Relaxed structures: W2Mo2S7Te

In W2Mo2S7Te, one Mo atom in 4 (next to 5 S and 1 Te) was replaced by Fe or Bi. All runs used one cell of 24 atoms, in which the atoms and the lattice relaxed.

W2Mo2S7Te (Pm), relaxed in HSE06+D3(BJ):
{"group": "Pm", "cell": {"a": 5.447, "b": 3.16, "c": 12.239, "beta": 90.17}, "sites": [["Mo", "1b", 0.1709, 0.5, 0.2608], ["Mo", "1b", 0.8338, 0.5, 0.7448], ["S", "1a", 0.3306, 0, 0.3883], ["S", "1a", 0.3314, 0, 0.1347], ["S", "1a", 0.6671, 0, 0.8701], ["S", "1a", 0.6678, 0, 0.6183], ["S", "1b", 0.1664, 0.5, 0.6181], ["S", "1b", 0.1707, 0.5, 0.8708], ["S", "1b", 0.8341, 0.5, 0.3846], ["Te", "1b", 0.8327, 0.5, 0.1035], ["W", "1a", 0.335, 0, 0.744], ["W", "1a", 0.6594, 0, 0.2621]]}

Fe substituting for Mo (next to 5 S and 1 Te) in W2Mo2S7Te (Pm), 1 in 4, spin-polarized, relaxed in r2SCAN+D3(BJ):
24
Lattice="5.528 3.2265 -0.0066 -5.528 3.2265 0.0066 -0.0162 -3.2265 12.7111" pbc="T T T"
Te -0.939 1.613 1.423
Te -0.944 4.84 1.414
S -3.718 3.239 1.819
S 1.81 3.214 1.812
Fe 1.001 1.613 3.317
Mo 0.915 4.84 3.341
W -1.916 3.235 3.377
W 3.612 3.218 3.37
S -0.843 1.613 4.754
S 1.808 0.023 4.865
S 4.587 1.613 4.854
S 1.808 3.204 4.865
S -1.847 0.002 7.899
S -4.604 1.613 7.905
S 0.922 1.613 7.901
S -1.847 3.224 7.899
Mo -0.929 -1.613 9.445
W -3.683 0 9.446
W 1.845 0 9.439
Mo -0.929 1.613 9.448
S 0.932 -1.613 10.986
S -1.849 -0.001 10.987
S 3.679 0.001 10.981
S 0.933 1.613 10.989

Fe substituting for Mo (next to 5 S and 1 Te) in W2Mo2S7Te (Pm), 1 in 4, spin-polarized, relaxed in rVV10:
24
Lattice="5.6061 3.2732 -0.0099 -5.6061 3.2732 0.0099 -0.0238 -3.2732 12.775" pbc="T T T"
Te -0.94 1.637 1.416
Te -0.959 4.91 1.391
S 1.825 3.246 1.82
S -3.782 3.301 1.83
Fe 1.03 1.637 3.353
W -1.947 3.295 3.393
W 3.659 3.252 3.383
Mo 0.928 4.91 3.364
S -0.855 1.637 4.779
S 1.815 0.044 4.894
S 4.648 1.637 4.9
S 1.815 3.229 4.894
S -1.878 0.003 7.922
S -4.673 1.637 7.93
S 0.93 1.637 7.924
S -1.878 3.271 7.922
Mo -0.946 -1.637 9.491
W -3.738 -0.001 9.494
W 1.868 0.001 9.485
Mo -0.946 1.637 9.495
S 3.728 0.003 11.048
S 0.943 -1.637 11.056
S -1.878 -0.003 11.058
S 0.944 1.637 11.059

Bi substituting for Mo (next to 5 S and 1 Te) in W2Mo2S7Te (Pm), 1 in 4, spin-polarized, relaxed in r2SCAN+D3(BJ):
24
Lattice="5.6626 3.3051 -0.0036 -5.6626 3.3051 0.0036 -0.0099 -3.3051 12.7891" pbc="T T T"
Te -1.208 1.653 1.221
Te -0.914 4.958 1.47
S -3.665 3.188 1.767
S 1.998 3.422 1.764
Mo 1.072 4.958 3.319
W -1.939 3.277 3.37
W 3.723 3.333 3.366
Bi 0.88 1.653 3.513
S 4.723 1.653 4.754
S -1.185 1.653 5.011
S -3.694 3.145 5.011
S 1.969 3.466 5.008
S -1.891 -0.004 7.971
S -4.718 1.653 7.979
S 0.954 1.653 7.969
S -1.891 3.31 7.971
Mo -0.953 -1.653 9.502
W -3.769 0.001 9.491
W 1.893 -0.001 9.487
Mo -0.95 1.653 9.488
S 0.959 -1.653 11.015
S -1.897 0.008 11.01
S 3.766 -0.008 11.006
S 0.959 1.653 11.011

Bi substituting for Mo (next to 5 S and 1 Te) in W2Mo2S7Te (Pm), 1 in 4, spin-polarized, relaxed in rVV10:
24
Lattice="5.7526 3.3572 0.0006 -5.7526 3.3572 -0.0006 -0.0005 -3.3572 12.8767" pbc="T T T"
Te -1.204 1.679 1.184
Te -0.922 5.036 1.462
S -3.716 3.235 1.767
S 2.037 3.48 1.768
Mo 1.099 5.036 3.346
W -1.968 3.317 3.394
W 3.785 3.397 3.395
Bi 0.889 1.679 3.546
S 4.797 1.679 4.796
S -1.213 1.679 5.076
S -3.747 3.187 5.064
S 2.006 3.527 5.065
S -1.915 -0.006 8.012
S -4.789 1.679 8.017
S 0.976 1.679 8.01
S -1.915 3.363 8.012
Mo -0.96 1.679 9.549
Mo -0.964 -1.679 9.566
W -3.824 0.001 9.552
W 1.928 -0.001 9.552
S 0.979 -1.679 11.102
S -1.924 0.01 11.093
S 3.829 -0.01 11.094
S 0.977 1.679 11.097

Bi substituting for Mo (next to 5 S and 1 Te) in W2Mo2S7Te (Pm), 1 in 4, spin-polarized, relaxed in HSE06+D3(BJ):
24
Lattice="5.5351 3.2357 0.0024 -5.5351 3.2357 -0.0024 0.0036 -3.2357 12.3406" pbc="T T T"
Te -1.293 1.618 1.088
Te -0.861 4.854 1.331
S -3.556 3.136 1.605
S 1.979 3.336 1.608
W -1.858 3.227 3.249
Mo 1.041 4.854 3.182
W 3.677 3.244 3.251
Bi 0.831 1.618 3.407
S 4.656 1.618 4.659
S -1.172 1.618 4.938
S -3.596 3.068 4.871
S 1.939 3.403 4.873
S -1.833 -0.01 7.646
S -4.613 1.618 7.647
S 0.94 1.618 7.638
S -1.833 3.246 7.646
Mo -0.923 -1.618 9.186
W -3.681 0.002 9.164
W 1.854 -0.002 9.166
Mo -0.917 1.618 9.16
S 0.941 -1.618 10.706
S -1.845 0.017 10.683
S 3.69 -0.017 10.685
S 0.941 1.618 10.695
